Relaxed structures: VO2

In VO2, one V atom in 8 was replaced by Fe, Ru or Sb. All runs used one cell of 24 atoms, in which the atoms and the lattice relaxed.

Ru substituting for V in VO2 (P42/mnm), 1 in 8, spin-polarized, relaxed in PBEsol (VASP):
{"group": "Immm", "cell": {"a": 6.454, "b": 6.488, "c": 11.126}, "sites": [["O", "4e", 0.1978, 0.5, 0.5], ["O", "4f", 0.199, 0.5, 0], ["O", "8l", 0, 0.198, 0.3766], ["O", "8l", 0, 0.2108, 0.1313], ["O", "8m", 0.2023, 0.5, 0.2525], ["Ru", "2a", 0, 0, 0], ["V", "2c", 0, 0, 0.5], ["V", "4i", 0, 0, 0.2424], ["V", "4j", 0, 0.5, 0.1249], ["V", "4j", 0, 0.5, 0.3751]]}
